Relaxed structures: W2CoNiSi2

In W2CoNiSi2, every W atom was replaced by Nb or Mo. Each began in the structure of W2CoNiSi2, and the atoms and the lattice relaxed within its symmetry.

Mo2CoNiSi2 (R-3m), spin-polarized, unstable to distortion according to a learned potential, relaxed in PBEsol (GPAW) (doubtful):
{"group": "R-3m", "cell": {"a": 3.667, "c": 22.005}, "sites": [["Co", "3a", 0, 0, 0], ["Mo", "6c", 0, 0, 0.3833], ["Ni", "3b", 0, 0, 0.5], ["Si", "6c", 0, 0, 0.1207]]}

Nb2CoNiSi2 (R-3m), held on the lattice of W2CoNiSi2, relaxed in PBEsol (GPAW):
{"group": "R-3m", "cell": {"a": 3.942, "c": 19.559}, "sites": [["Co", "3a", 0, 0, 0], ["Nb", "6c", 0, 0, 0.3774], ["Ni", "3b", 0, 0, 0.5], ["Si", "6c", 0, 0, 0.1252]]}
